Relaxed structures: Ir3Co

Superlattices of Ir3Co and Zn3Co were built with (100) interfaces. Each has n planes of Ir and then n of Zn, and n was varied. Each stands free: its atoms and lattice relaxed, so the two kinds of layer share one in-plane lattice. The two pure crystals are given unstrained, in the same structure.

Ir3Co (I4/mmm), spin-polarized, relaxed in PBEsol:
{"group": "I4/mmm", "cell": {"a": 3.745, "c": 7.513}, "sites": [["Co", "2a", 0, 0, 0], ["Ir", "2b", 0, 0, 0.5], ["Ir", "4d", 0, 0.5, 0.25]]}

Ir3Co (I4/mmm), spin-polarized, relaxed in HSE06 (doubtful):
{"group": "I4/mmm", "cell": {"a": 3.804, "c": 7.534}, "sites": [["Co", "2a", 0, 0, 0], ["Ir", "2b", 0, 0, 0.5], ["Ir", "4d", 0, 0.5, 0.25]]}

Zn3Co (I4/mmm), relaxed in PBEsol:
{"group": "I4/mmm", "cell": {"a": 3.569, "c": 7.729}, "sites": [["Co", "2a", 0, 0, 0], ["Zn", "2b", 0, 0, 0.5], ["Zn", "4d", 0, 0.5, 0.25]]}

Zn3Co (I4/mmm), relaxed in HSE06:
{"group": "I4/mmm", "cell": {"a": 3.611, "c": 7.817}, "sites": [["Co", "2a", 0, 0, 0], ["Zn", "2b", 0, 0, 0.5], ["Zn", "4d", 0, 0.5, 0.25]]}
